Tetragonal IrCoAl4 from first principles

IrCoAl4 was modelled from RuCuAl4 (P4/mmm; itself made from Al2Cu by substitution) by replacing Ru by Rh, then replacing Rh by Ir, then replacing Cu by Co.

Method
Structure relaxed by PBE in the program VASP. Relaxed separately: the machine-learned potential MACE-MPA-0.

Computing times, on virtual CPUs of a shared server
Method | k-points | One run
PBE (VASP) | 8×8×6 | 58 s on 1 CPU
r2SCAN (VASP) | 8×8×6 | 4.8 min on 1 CPU
MACE-MPA-0 | n/a | under 1 s on 1 CPU
One run is the wall time to compute the 6-atom cell from scratch, at fixed geometry with those k-points, plus any analysis of its bands, orbitals and charges, which differs between methods.

The density of states is a broadened average over interpolated bands, and can be 20% or more from the value at the Fermi level itself. The properties listed below are for a state with no moment on Co.

Structure
data_IrCoAl4
_symmetry_space_group_name_H-M 'P4/mmm'
_symmetry_Int_Tables_number 123
_cell_length_a 4.211
_cell_length_b 4.211
_cell_length_c 5.463
_cell_angle_alpha 90
_cell_angle_beta 90
_cell_angle_gamma 90
loop_
_atom_site_label
_atom_site_fract_x
_atom_site_fract_y
_atom_site_fract_z
Al1 0 0.5 0.2409
Co1 0 0 0
Ir1 0 0 0.5

Properties
Property | PBE | MACE-MPA-0
Formation energy (eV/atom) | −0.557 | −0.559
Volume per atom (Å³) | 16.14 | 15.87
Bulk modulus (GPa) | n/a | 140
Density of states at E_F (states/eV per atom) | 0.39 | n/a

It has no band gap in PBE.

Stability
At 0 K, MACE-MPA-0 finds it unstable, with imaginary vibration in a supercell of 48 atoms (down to 38i cm⁻¹).